Relaxed structures: Co7Ag

Biaxial strain was applied to Co7Ag in the (001) plane. Positive strain is tensile. Indices refer to the conventional cell of the ordered crystal (Fmm2). On the hexagonal axes of the simpler crystal in which Co and Ag aren't told apart, (001) is of the type {10-10}. The atoms and the rest of the lattice relaxed, so that the only stress is the imposed one.

Co7Ag (Fmm2), +1% biaxial strain in the (001) plane, spin-polarized, relaxed in PBEsol (VASP):
{"group": "Fmm2", "cell": {"a": 5.064, "b": 8.201, "c": 8.673}, "sites": [["Ag", "4a", 0, 0, 0.2954], ["Co", "4a", 0, 0, 0.7882], ["Co", "8b", 0.25, 0.25, 0.2028], ["Co", "8c", 0, 0.2373, 0.9605], ["Co", "8d", 0.2454, 0, 0.5448]]}

Co7Ag (Fmm2), +2% biaxial strain in the (001) plane, spin-polarized, relaxed in PBEsol (VASP):
{"group": "Fmm2", "cell": {"a": 5.115, "b": 8.282, "c": 8.605}, "sites": [["Ag", "4a", 0, 0, 0.2944], ["Co", "4a", 0, 0, 0.7875], ["Co", "8b", 0.25, 0.25, 0.2039], ["Co", "8c", 0, 0.237, 0.961], ["Co", "8d", 0.2455, 0, 0.5441]]}

Co7Ag (Fmm2), +3% biaxial strain in the (001) plane, spin-polarized, relaxed in PBEsol (VASP):
{"group": "Fmm2", "cell": {"a": 5.165, "b": 8.363, "c": 8.541}, "sites": [["Ag", "4a", 0, 0, 0.7065], ["Co", "4a", 0, 0, 0.2132], ["Co", "8b", 0.25, 0.25, 0.2952], ["Co", "8c", 0, 0.2365, 0.0385], ["Co", "8d", 0.2457, 0, 0.4565]]}

Co7Ag (Fmm2), +3% biaxial strain in the (001) plane, other dimensions held, spin-polarized, relaxed in PBEsol (VASP):
{"group": "Fmm2", "cell": {"a": 5.165, "b": 8.363, "c": 8.744}, "sites": [["Ag", "4a", 0, 0, 0.7047], ["Co", "4a", 0, 0, 0.2128], ["Co", "8b", 0.25, 0.25, 0.2972], ["Co", "8c", 0, 0.2359, 0.0392], ["Co", "8d", 0.2451, 0, 0.4549]]}
